La2NiVO6 (R-3)

La2NiVO6 was built from La2NiTiO6 (R-3) by replacing Ti by V.

We optimised the atoms and lattice with plane-wave HSE06, keeping the symmetry. We then ran r2SCAN+rVV10 on the result. For comparison we relaxed it with r2SCAN and the machine-learned potential CHGNet 0.3.0.

Computing times, on virtual CPUs of a shared AMD EPYC server
Method | k-points | One run
HSE06 | 7×7×7 | 61 s on 8 CPUs
r2SCAN | 7×7×7 | 2 min on 1 CPU
r2SCAN+rVV10 | 7×7×7 | 53 s on 1 CPU
HSEsol | 4×4×4 | 63 s on 2 CPUs
CHGNet 0.3.0 | n/a | under 1 s on 1 CPU
PBEsol+DMFT (w2dynamics) | 8×8×8 | not given
One run is the wall time to compute the 10-atom cell from scratch, at fixed geometry with those k-points, plus any analysis of its bands, orbitals and charges, which differs between methods. DMFT's k-points and times are for primitive cells, which can have fewer atoms, and one run covers its bands and all the iterations of its loop.

Bulk La2NiVO6 was computed with parallel spins. At its relaxed geometry under PBEsol, the lower of two antiparallel starts ends about 35 meV per magnetic atom lower, so the moment, gap and stability given are not the ground state's. That test may not hold for HSE06, which finds much larger moments.

The crystal is trigonal, R-3 (No. 148, hexagonal axes), with a = 5.562 Å, c = 13.166 Å. Its sites are O 18f (0.2415, 0.3451, 0.0859); V 3b (0, 0, 1/2); Ni 3a (0, 0, 0); La 6c (0, 0, 0.2497).

Band gap (eV): HSE06 gives 2.74, r2SCAN gives 0.61, r2SCAN+rVV10 gives 0.60
Formation energy (eV/atom): HSE06 gives −2.946, r2SCAN gives −2.985
Spin moment per atom (μB): HSE06 gives 0.30, r2SCAN gives 0.30, r2SCAN+rVV10 gives 0.30
Volume per atom (Å³): HSE06 gives 11.76, r2SCAN gives 11.79, CHGNet 0.3.0 gives 12.20

Dynamical mean-field theory (PBEsol+DMFT in w2dynamics; U = 8.9 eV and J = 0.93 eV on Ni d; U = 5.8 eV and J = 0.64 eV on V d; a static U of 8 eV on O p; no 4f states) describes the paramagnet at 600 K. Such results depend on U and J, and a gap is typically 0.6 eV off. The paramagnet is an insulator, whose states are 78% V and Ni d just below the gap and 83% just above. It has a gap of about 0.6 eV and unscreened d moments of up to 1.8 μB.

At 0 K, CHGNet 0.3.0 finds it unstable, with imaginary vibration at the zone centre (down to 215i cm⁻¹).